Computed properties of K2MgZrSe4 (P2/m)

K2MgZrSe4 was modelled from K2MgZrS4 (P2/m) by replacing S by Se.

We optimised the atoms and lattice with plane-wave r2SCAN in VASP, keeping the symmetry. We then ran G0W0@r2SCAN (VASP) on the result. For comparison we relaxed it with PBEsol (VASP) and the machine-learned potential PET-MAD-S 1.6.

Computing times, on virtual CPUs of a shared Intel Xeon server
Method | k-points | One run
r2SCAN (VASP) | 4×7×4 | not given
r2SCAN (GPAW) | 4×7×4 | 11 min on 8 CPUs
PBEsol (VASP) | 4×7×4 | not given
SCAN (GPAW) | 4×7×4 | 12 min on 4 CPUs
MVS (VASP) | 4×7×4 | not given
PBEsol0 (VASP) | 2×4×2 | not given
HSE06 (VASP) | 2×4×2 | not given
G0W0@r2SCAN (VASP) | 2×4×2 | not given
PET-MAD-S 1.6 | n/a | under 1 s on 1 CPU
One run is the wall time to compute the 8-atom cell from scratch, at fixed geometry with those k-points, plus any analysis of its bands, orbitals and charges, which differs between methods.

The G0W0@r2SCAN gap is rough, as its basis and k-mesh aren't fully converged.

Monoclinic, P2/m (No. 10), with a = 6.959 Å, b = 4.003 Å, c = 7.898 Å, β = 107.2°
Mg 1f (0, 1/2, 1/2)
Se 2m (0.238, 0, 0.692), 2n (0.274, 1/2, 0.301)
K 1a (0, 0, 0), 1e (1/2, 1/2, 0)
Zr 1g (1/2, 0, 1/2)

K has 6 Se at 3.21 to 3.32 Å; Mg has 6 Se at 2.75 to 2.81 Å; Zr has 6 Se at 2.70 to 2.74 Å.

Property | r2SCAN | G0W0@r2SCAN | PBEsol | PET-MAD-S 1.6
Band gap (eV) | 1.17 | 2.08 | 0.75 | n/a
Formation energy (eV/atom) | −1.559 | n/a | −1.322 | −1.577
Volume per atom (Å³) | 26.27 | n/a | 25.62 | 26.18
Bulk modulus (GPa) | 43 | n/a | 42 | 42
Harmonic-mean hole mass (m_e) | 0.51 | n/a | 0.42 | n/a
Shear modulus (GPa) | 26 | n/a | 24 | 26
Debye temperature from elasticity (K) | 280 | n/a | 272 | 281

In r2SCAN the gap is direct; the valence edge is mainly Se p; the conduction edge is mainly Zr d.

At 0 K, PBEsol finds no imaginary vibration at the zone centre.